Crystal record: Cu3NbTe4 (I-42m)

Cu3NbTe4 was built from Cu3SbSe4 (I-42m) by replacing Sb by Nb, then replacing Se by Te.

Method
We optimised the atoms and lattice with plane-wave r2SCAN in VASP, keeping the symmetry. For comparison we relaxed it with the hybrid HSE06 (VASP), PBEsol (VASP) and the machine-learned potential PET-OMAD-S.

Computing times, on virtual CPUs of a shared Intel Xeon server
Method | k-points | One run
r2SCAN (VASP) | 6×6×6 | not given
r2SCAN (GPAW) | 6×6×6 | 3.5 min on 8 CPUs
PBEsol (VASP) | 6×6×6 | not given
SCAN (GPAW) | 6×6×6 | 4.4 min on 4 CPUs
M05-2X (VASP) | 3×3×3 | not given
HSE06 (VASP) | 3×3×3 | not given
PET-OMAD-S | n/a | under 1 s on 1 CPU
One run is the wall time to compute the 8-atom cell from scratch, at fixed geometry with those k-points, plus any analysis of its bands, orbitals and charges, which differs between methods. Semilocal runs correct the energies, forces and stresses of HSE06 (VASP) for a coarse k-mesh, and a single run's time leaves them out.

Spin-orbit coupling is left out of the properties listed below, though the crystal holds Te. The HSE06 k-mesh is coarse, which can put its gap about 0.1 eV off. A review of the runs doubts the band gap from r2SCAN (VASP), as a threshold in the analysis may have set a very small gap to zero, or decided whether a gap counts as direct.

Properties
Property | r2SCAN | HSE06 | PBEsol | PET-OMAD-S
Band gap (eV) | 0.00 | 0.48 | 0.00 | n/a
Formation energy (eV/atom) | −0.155 | −0.208 | −0.013 | 0.004
Volume per atom (Å³) | 27.00 | 27.39 | 26.20 | 26.43
Bulk modulus (GPa) | 58 | n/a | 61 | 61
Shear modulus (GPa) | 13 | n/a | 9 | 11
Debye temperature from elasticity (K) | 163 | n/a | 134 | 150
Highest TO phonon at Γ (cm⁻¹) | n/a | n/a | 241 | 242

It has no band gap in r2SCAN.

Experiment
A sample of this composition has been made, with a cell that fits P-43m (quoted by Salas et al., 2014).

Stability
At 0 K, PBEsol finds no imaginary vibration at the zone centre.

Structure
Tetragonal, I-42m (No. 121), with a = 6.018 Å, c = 11.930 Å
Cu 2a (0, 0, 0), 4d (0, 1/2, 1/4)
Te 8i (0.254, 0.254, 0.3718)
Nb 2b (0, 0, 1/2)

Nb has 4 Te at 2.65 Å; Cu has 4 Te at 2.58 to 2.59 Å.